CaY2P (R-3m)

The starting structure is a calculated one from the Alexandria database (agm003173828).

Method
We optimised the atoms and lattice with plane-wave r2SCAN in our DFT code, keeping the symmetry. For comparison we relaxed it with PBEsol (our DFT code).

Computing times, on virtual CPUs of a shared AMD EPYC server
Method | k-points | One run
r2SCAN (our DFT code) | 11×11×11 | 50 s on 1 CPU
PBEsol (our DFT code) | 11×11×11 | 35 s on 1 CPU
TPSS (VASP) | 11×11×11 | not given
HSE06 (our DFT code) | 9×9×9 | 42 s on 8 CPUs
HISS+SOC (our DFT code) | 9×9×9 | 2 min on 16 CPUs
RPA@r2SCAN (VASP) | n/a | not given
One run is the wall time to compute the 4-atom cell from scratch, at fixed geometry with those k-points, plus any analysis of its bands, orbitals and charges, which differs between methods. The RPA's time for a cell covers about twenty starts of its program, on the primitive cell and several k-meshes, which count as one run.

The formation energy's elemental references include orthorhombic P. The plasma energy is the unscreened one, from the bands' slopes on the Fermi surface, which was sampled on a fine grid of its own, and not on the k-mesh. It is not the plasmon's energy, which is shifted by transitions between bands. Among metals that have been measured, Drude fits to optical data mostly come within 10% of such values for simple and noble metals. They are up to about 40% lower for transition metals and their compounds, and lower still for strongly correlated ones. The mean over directions is a root mean square, and can be far from the value in any one direction: here the values in the basal plane and along c differ by a factor of up to 1.8. The resistivity is only the part that phonons cause in a perfect, ordered crystal, by the Boltzmann equation with harmonic phonons and no thermal expansion. In tests, half of 74 compounds measured 1.1 to 2 times r2SCAN's value, or 1.2 to 2.1 times PBEsol's, in part from their defects. A quarter measured more, carbides often several times as much, and a few about a third less than was computed. The mean over directions is the inverse of the mean conductivity, and is near a polycrystal's value.

Structure
The crystal is trigonal (R-3m). Its primitive cell in POSCAR format:
CaY2P
1.0
1.9625 3.3991 0
-1.9625 3.3991 0
0 -2.2661 9.5965
P Ca Y
1 1 2
Direct
0.5 0.5 0.5
0 0 0
0.2206 0.2206 0.6619
0.7794 0.7794 0.3381

Properties
Method | Formation energy (eV/atom) | Volume per atom (Å³) | Resistivity from phonons at 300 K (mean over directions), in μΩ cm | Drude plasma energy (mean over directions), in eV
r2SCAN | −0.868 | 32.01 | 58.5 | 2.35
PBEsol | −0.774 | 30.50 | 58.6 | 2.39

It has no band gap in r2SCAN, and the states at the Fermi level are mainly Y d. It has none in HSE06 or HISS+SOC either.

Stability
At 0 K, r2SCAN finds no imaginary vibration in a supercell of 256 atoms. The RPA's numerical error is about 5 meV per atom in a crystal with a clear gap and 15 in one without, or at times three times that, so it doesn't resolve smaller differences. In RPA@r2SCAN (VASP), at the r2SCAN geometry, this crystal's formation energy from the elements is −0.829 eV/atom.